Ca2PdPtH8 (C2/m)

This crystal was modelled from CaPtH4 (Immm) by replacing 50% of the Pt by Pd in an ordered pattern.

Our DFT code relaxed the cell in r2SCAN, with our DFT code's soft PAW datasets, plane waves to 500 eV, Gaussian smearing of 0.02 eV. That geometry also served for the hybrid HSE06 (our DFT code). A copy was also relaxed with PBEsol (our DFT code).

Computing times, on virtual CPUs of a shared AMD EPYC server
Method | k-points | One run
r2SCAN (our DFT code) | 6×6×6 | 70 s on 1 CPU
PBEsol (our DFT code) | 6×6×6 | 31 s on 1 CPU
MN15-L (VASP) | 6×6×6 | not given
TPSS (VASP) | 6×6×6 | not given
r2SCAN0 (VASP) | 3×3×3 | not given
HSE06 (our DFT code) | 3×3×3 | 44 s on 1 CPU
RPA@r2SCAN (VASP) | n/a | not given
One run is the wall time to compute the 12-atom cell from scratch, at fixed geometry with those k-points, plus any analysis of its bands, orbitals and charges, which differs between methods. The RPA's time for a cell covers about twenty starts of its program, on the primitive cell and several k-meshes, which count as one run.

Spin-orbit coupling is left out of the properties listed below, though the crystal holds Pt.

The crystal is monoclinic (C2/m). Its primitive cell in extended XYZ format, in Å:
12
Lattice="1.9401 2.4195 3.4406 1.9401 -2.4195 3.4406 5.8272 -2.4195 -3.4447" pbc="T T T"
H 5.829 -1.24 -1.123
H 3.879 1.176 2.306
H 3.884 -1.176 4.573
H 5.821 -3.599 1.117
H 3.879 -1.176 2.306
H 7.769 -1.18 2.317
H 5.821 -1.24 1.117
H 1.944 -1.243 1.133
Ca 5.821 -2.42 -3.428
Ca 5.83 -2.42 3.422
Pd 5.825 -2.42 -0.003
Pt 3.882 0 3.44

Property | r2SCAN | HSE06 | PBEsol
Band gap (eV) | 1.42 | 1.76 | 0.68
Formation energy (eV/atom) | −0.481 | n/a | −0.459
Volume per atom (Å³) | 10.78 | n/a | 10.35
Mean static permittivity | 15.0 | n/a | 15.7
Bulk modulus (GPa) | n/a | n/a | 48
Harmonic-mean hole mass (m_e) | 0.63 | n/a | 0.57

In r2SCAN the gap is indirect; the valence edge is mainly H s. r2SCAN0 typically makes a semiconductor's gap 0.7 eV too wide. The hybrid r2SCAN0 in the program VASP disagrees on the band gap, giving 2.72 eV. GLLB-SC in the program GPAW has no result, as it didn't converge within the allowed steps.

At 0 K, r2SCAN finds no imaginary vibration at the zone centre. The RPA's numerical error is about 5 meV per atom in a crystal with a clear gap and 15 in one without, or at times three times that, so it doesn't resolve smaller differences. In RPA@r2SCAN (VASP), at the r2SCAN geometry, this crystal's formation energy from the elements is −0.391 eV/atom, and its energy of mixing from CaPtH4 and CaPdH4 in the Immm structure is 0.8 meV/atom.